Relaxed structures: AlB6N7

In AlB6N7, every N atom was replaced by P, As or Sb. Each began in the structure of AlB6N7, and the atoms and the lattice relaxed within its symmetry.

AlB6N7 (R3), relaxed in PBEsol (VASP):
{"group": "R3", "cell": {"a": 6.765, "c": 9.989}, "sites": [["Al", "3a", 0, 0, 0.0815], ["B", "9b", 0.0358, 0.8048, 0.6629], ["B", "9b", 0.1421, 0.4284, 0.9868], ["N", "3a", 0, 0, 0.2824], ["N", "9b", 0.0562, 0.7869, 0.0142], ["N", "9b", 0.1367, 0.4322, 0.3237]]}

AlB6N7 (R3), relaxed in r2SCAN (VASP):
{"group": "R3", "cell": {"a": 6.754, "c": 10.001}, "sites": [["Al", "3a", 0, 0, 0.0814], ["B", "9b", 0.0357, 0.8046, 0.6631], ["B", "9b", 0.1422, 0.4279, 0.9867], ["N", "3a", 0, 0, 0.2811], ["N", "9b", 0.0562, 0.7872, 0.0147], ["N", "9b", 0.1367, 0.4321, 0.3237]]}

AlB6P7 (R3), relaxed in PBEsol (VASP):
{"group": "R3", "cell": {"a": 8.705, "c": 8.087}, "sites": [["Al", "3a", 0, 0, 0.0414], ["B", "9b", 0.0446, 0.8068, 0.7001], ["B", "9b", 0.1409, 0.4305, 0.0496], ["P", "3a", 0, 0, 0.3235], ["P", "9b", 0.0567, 0.7895, 0.9427], ["P", "9b", 0.1393, 0.4277, 0.2949]]}

AlB6P7 (R3), relaxed in r2SCAN (VASP):
{"group": "R3", "cell": {"a": 8.733, "c": 8.107}, "sites": [["Al", "3a", 0, 0, 0.0412], ["B", "9b", 0.0446, 0.8067, 0.7004], ["B", "9b", 0.1415, 0.4309, 0.0493], ["P", "3a", 0, 0, 0.3216], ["P", "9b", 0.056, 0.7904, 0.9436], ["P", "9b", 0.1395, 0.4276, 0.2948]]}

AlB6As7 (R3), relaxed in PBEsol (VASP):
{"group": "R3", "cell": {"a": 9.177, "c": 8.519}, "sites": [["Al", "3a", 0, 0, 0.0414], ["As", "3a", 0, 0, 0.3204], ["As", "9b", 0.0561, 0.7916, 0.9439], ["As", "9b", 0.1393, 0.4276, 0.2949], ["B", "9b", 0.0445, 0.8067, 0.7004], ["B", "9b", 0.1414, 0.4304, 0.0492]]}

AlB6Sb7 (R3), relaxed in HSE06 (VASP):
{"group": "R3", "cell": {"a": 10.029, "c": 9.306}, "sites": [["Al", "3a", 0, 0, 0.0412], ["B", "9b", 0.0442, 0.807, 0.7004], ["B", "9b", 0.1411, 0.4302, 0.0492], ["Sb", "3a", 0, 0, 0.3184], ["Sb", "9b", 0.0556, 0.7929, 0.9448], ["Sb", "9b", 0.1393, 0.4277, 0.2947]]}

AlB6Sb7 (R3), relaxed in PBEsol (VASP):
{"group": "R3", "cell": {"a": 10.034, "c": 9.312}, "sites": [["Al", "3a", 0, 0, 0.0413], ["B", "9b", 0.0441, 0.807, 0.7001], ["B", "9b", 0.1409, 0.4299, 0.0494], ["Sb", "3a", 0, 0, 0.3191], ["Sb", "9b", 0.0559, 0.7927, 0.9444], ["Sb", "9b", 0.1392, 0.4277, 0.2949]]}

AlB6Sb7 (R3), relaxed in r2SCAN (VASP):
{"group": "R3", "cell": {"a": 10.085, "c": 9.356}, "sites": [["Al", "3a", 0, 0, 0.0411], ["B", "9b", 0.0442, 0.8069, 0.7005], ["B", "9b", 0.1413, 0.4303, 0.0491], ["Sb", "3a", 0, 0, 0.3178], ["Sb", "9b", 0.0553, 0.7933, 0.9451], ["Sb", "9b", 0.1394, 0.4277, 0.2947]]}
